MnFeAu4Ag12 (P-1)

MnFeAu4Ag12 was built from MnAu2Ag6 (C2/m) by replacing 50% of the Mn by Fe in an ordered pattern.

Method
We optimised the atoms and lattice with plane-wave PBEsol, keeping the symmetry. We then ran the hybrid HSE06 on the result. For comparison we relaxed it with the machine-learned potential MACE-MPA-0.

Computing times, on virtual CPUs of a shared AMD EPYC server
Method | k-points | One run
PBEsol | 6×5×6 | 2.1 min on 6 CPUs
r2SCAN | 6×5×6 | 6 min on 6 CPUs
HSE06 | 6×5×6 | 7.9 min on 16 CPUs
HISS | 6×5×6 | 7.6 min on 16 CPUs
MACE-MPA-0 | n/a | under 1 s on 1 CPU
PBEsol+DMFT (w2dynamics) | 6×6×6 | not given
One run is the wall time to compute the 18-atom cell from scratch, at fixed geometry with those k-points, plus any analysis of its bands, orbitals and charges, which differs between methods. DMFT's k-points and times are for primitive cells, which can have fewer atoms, and one run covers its bands and all the iterations of its loop.

The formation energy's elemental references include antiferromagnetic fcc Mn. HSE06 tends to make a metal's bands too wide and its moments too large, so a GGA is often nearer to measurement. Bulk MnFeAu4Ag12 was computed with parallel spins. At its relaxed geometry under PBEsol, one antiparallel start ends about 30 meV per magnetic atom higher, and no other order was tried.

Structure
data_MnFeAu4Ag12
_symmetry_space_group_name_H-M 'P-1'
_symmetry_Int_Tables_number 2
_cell_length_a 6.499
_cell_length_b 7.478
_cell_length_c 7.478
_cell_angle_alpha 63.95
_cell_angle_beta 65.04
_cell_angle_gamma 84.21
loop_
_atom_site_label
_atom_site_fract_x
_atom_site_fract_y
_atom_site_fract_z
Fe1 0 0 0
Mn1 0 0.5 0.5
Ag1 0.7778 0.2795 0.3908
Ag2 0.2209 0.2219 0.1117
Ag3 0.5564 0.056 0.277
Ag4 0.4433 0.4453 0.223
Ag5 0.3325 0.3298 0.6688
Ag6 0.3306 0.8346 0.1642
Au1 0.1058 0.1138 0.5652
Au2 0.1051 0.6178 0.0612

Properties
Property | PBEsol | HSE06 | MACE-MPA-0
Formation energy (eV/atom) | 0.050 | n/a | 0.037
Spin moment per atom (μB) | 0.40 | 0.45 | n/a
Volume per atom (Å³) | 16.36 | n/a | 17.60
Bulk modulus (GPa) | 132 | n/a | 92

It has no band gap in PBEsol. It has none in HSE06 or HISS either. Dynamical mean-field theory (PBEsol+DMFT in w2dynamics; U = 6.6 eV and J = 0.82 eV on Fe d; U = 6 eV and J = 0.76 eV on Mn d) describes the paramagnet at 600 K. Such results depend on U and J. The paramagnet is a bad metal, in which d electrons of Fe scatter too strongly to form quasiparticles, so it has no mass enhancement. It has unscreened d moments of up to 3.8 μB.

Stability
At 0 K, PBEsol finds no imaginary vibration at the zone centre. In PBEsol it is unstable against its elements.